Relaxed structures: SnGe3Se3Te

In SnGe3Se3Te, every Ge atom was replaced by Cd, Hg or Pb. Each began in the structure of SnGe3Se3Te, and the atoms and the lattice relaxed within its symmetry.

SnGe3Se3Te (Pm), relaxed in rev-vdW-DF2 (VASP):
{"group": "Pm", "cell": {"a": 4.441, "b": 4.053, "c": 11.404, "beta": 90.78}, "sites": [["Ge", "1a", 0.6149, 0, 0.6281], ["Ge", "1a", 0.9152, 0, 0.1318], ["Ge", "1b", 0.1297, 0.5, 0.8687], ["Se", "1a", 0.5104, 0, 0.8478], ["Se", "1a", 0.9625, 0, 0.3556], ["Se", "1b", 0.9959, 0.5, 0.6441], ["Sn", "1b", 0.3897, 0.5, 0.3934], ["Te", "1b", 0.4817, 0.5, 0.1305]]}

SnCd3Se3Te (P4mm), relaxed in rev-vdW-DF2 (VASP):
{"group": "P4mm", "cell": {"a": 4.162, "c": 11.762}, "sites": [["Cd", "1a", 0, 0, 0.1335], ["Cd", "1b", 0.5, 0.5, 0.3704], ["Cd", "1b", 0.5, 0.5, 0.8829], ["Se", "1a", 0, 0, 0.37], ["Se", "1b", 0.5, 0.5, 0.1343], ["Se", "1b", 0.5, 0.5, 0.6151], ["Sn", "1a", 0, 0, 0.6126], ["Te", "1a", 0, 0, 0.8813]]}

SnPb3Se3Te (Pm), relaxed in rev-vdW-DF2 (VASP):
{"group": "Pm", "cell": {"a": 4.448, "b": 4.402, "c": 12.436, "beta": 90.29}, "sites": [["Pb", "1a", 0.7355, 0, 0.6247], ["Pb", "1a", 0.7573, 0, 0.1252], ["Pb", "1b", 0.2332, 0.5, 0.8686], ["Se", "1a", 0.758, 0, 0.8729], ["Se", "1a", 0.7813, 0, 0.3767], ["Se", "1b", 0.2556, 0.5, 0.6214], ["Sn", "1b", 0.2158, 0.5, 0.3832], ["Te", "1b", 0.2632, 0.5, 0.1274]]}

SnCd3Se3Te (Pm), held on the lattice of SnGe3Se3Te, relaxed in rev-vdW-DF2 (VASP):
{"group": "Pm", "cell": {"a": 4.428, "b": 4.058, "c": 11.475, "beta": 90.88}, "sites": [["Cd", "1a", 0.7305, 0, 0.1211], ["Cd", "1a", 0.7773, 0, 0.6298], ["Cd", "1b", 0.3152, 0.5, 0.8658], ["Se", "1a", 0.7153, 0, 0.3839], ["Se", "1a", 0.745, 0, 0.8669], ["Se", "1b", 0.2277, 0.5, 0.6308], ["Sn", "1b", 0.2635, 0.5, 0.3865], ["Te", "1b", 0.2254, 0.5, 0.1152]]}
